Relaxed structures: V3Al

The amount of Re in V3Al was varied, by putting it in place of one Al atom in cells of 32 and 16 atoms. In each cell the atoms and the lattice relaxed.

V3Al (Pm-3n), relaxed in HISS+SOC (doubtful: the run may have ended in a false, metastable or unconverged electronic or spin state):
{"group": "Pm-3n", "cell": {"a": 4.752}, "sites": [["Al", "2a", 0, 0, 0], ["V", "6c", 0, 0.5, 0.25]]}

Re substituting for Al in V3Al (Pm-3n), 12.5% Re, relaxed in r2SCAN:
{"group": "Im-3", "cell": {"a": 9.557}, "sites": [["Al", "6b", 0, 0, 0.5], ["Al", "8c", 0.25, 0.25, 0.25], ["Re", "2a", 0, 0, 0], ["V", "24g", 0, 0.1246, 0.2493], ["V", "24g", 0, 0.3764, 0.2485]]}

Re substituting for Al in V3Al (Pm-3n), 12.5% Re, relaxed in PBEsol:
{"group": "Im-3", "cell": {"a": 9.499}, "sites": [["Al", "6b", 0, 0, 0.5], ["Al", "8c", 0.25, 0.25, 0.25], ["Re", "2a", 0, 0, 0], ["V", "24g", 0, 0.1247, 0.2489], ["V", "24g", 0, 0.3767, 0.2487]]}

Re substituting for Al in V3Al (Pm-3n), 12.5% Re, relaxed in HSE06:
{"group": "Im-3", "cell": {"a": 9.51}, "sites": [["Al", "6b", 0, 0, 0.5], ["Al", "8c", 0.25, 0.25, 0.25], ["Re", "2a", 0, 0, 0], ["V", "24g", 0, 0.1242, 0.2507], ["V", "24g", 0, 0.3754, 0.2477]]}

Re substituting for Al in V3Al (Pm-3n), 25% Re, relaxed in r2SCAN:
{"group": "Fm-3", "cell": {"a": 9.551}, "sites": [["Al", "4b", 0, 0, 0.5], ["Al", "8c", 0.25, 0.25, 0.25], ["Re", "4a", 0, 0, 0], ["V", "48h", 0, 0.1243, 0.2504]]}

Re substituting for Al in V3Al (Pm-3n), 25% Re, relaxed in PBEsol:
{"group": "Fm-3", "cell": {"a": 9.493}, "sites": [["Al", "4b", 0, 0, 0.5], ["Al", "8c", 0.25, 0.25, 0.25], ["Re", "4a", 0, 0, 0], ["V", "48h", 0, 0.1243, 0.25]]}

Re substituting for Al in V3Al (Pm-3n), 25% Re, relaxed in HSE06:
{"group": "Fm-3", "cell": {"a": 9.499}, "sites": [["Al", "4b", 0, 0, 0.5], ["Al", "8c", 0.25, 0.25, 0.25], ["Re", "4a", 0, 0, 0], ["V", "48h", 0, 0.1244, 0.2514]]}

Re substituting for Al in V3Al (Pm-3n), 25% Re, relaxed in HISS+SOC (doubtful: the cells may be in different spin or electronic states, so their differences needn't come from the stated change):
{"group": "Fm-3", "cell": {"a": 9.477}, "sites": [["Al", "4b", 0, 0, 0.5], ["Al", "8c", 0.25, 0.25, 0.25], ["Re", "4a", 0, 0, 0], ["V", "48h", 0, 0.124, 0.2513]]}
